Computed properties of Cr3Rh4 (I4/mmm)

The starting structure is a calculated one from the Alexandria database (agm003257893).

Structure relaxed by r2SCAN in the program VASP. Relaxed separately: PBEsol (VASP) and the machine-learned potential PET-OMat-S.

Computing times, on virtual CPUs of a shared Intel Xeon server
Method | k-points | One run
r2SCAN (VASP) | 13×13×13 | 3.3 min on 4 CPUs
PBEsol (VASP) | 13×13×13 | 3 min on 2 CPUs
v2-sregTM (VASP) | 13×13×13 | 4.6 min on 2 CPUs
LAK (VASP) | 13×13×13 | 5.7 min on 2 CPUs
PET-OMat-S | n/a | under 1 s on 1 CPU
One run is the wall time to compute the 7-atom cell from scratch, at fixed geometry with those k-points, plus any analysis of its bands, orbitals and charges, which differs between methods.

The properties listed below are for a state with no moment on Cr. The density of states is a broadened average over interpolated bands, and can be 20% or more from the value at the Fermi level itself.

data_Cr3Rh4
_symmetry_space_group_name_H-M 'I4/mmm'
_symmetry_Int_Tables_number 139
_cell_length_a 2.639
_cell_length_b 2.639
_cell_length_c 25.763
_cell_angle_alpha 90
_cell_angle_beta 90
_cell_angle_gamma 90
loop_
_atom_site_label
_atom_site_fract_x
_atom_site_fract_y
_atom_site_fract_z
Cr1 0 0 0
Cr2 0 0 0.2852
Rh1 0 0 0.1481
Rh2 0 0 0.4328

Property | Method and value
Formation energy (eV/atom) | r2SCAN gives 0.113, PBEsol gives −0.030, PET-OMat-S gives −0.036
Volume per atom (Å³) | r2SCAN gives 12.81, PBEsol gives 12.62, PET-OMat-S gives 13.10
Density of states at E_F (states/eV per atom) | r2SCAN gives 0.92, PBEsol gives 0.98

It has no band gap in r2SCAN, and the states at the Fermi level are mainly Cr d and Rh d.

At 0 K, PET-OMat-S finds a vibration that is very soft or unstable. In r2SCAN it is unstable against its elements.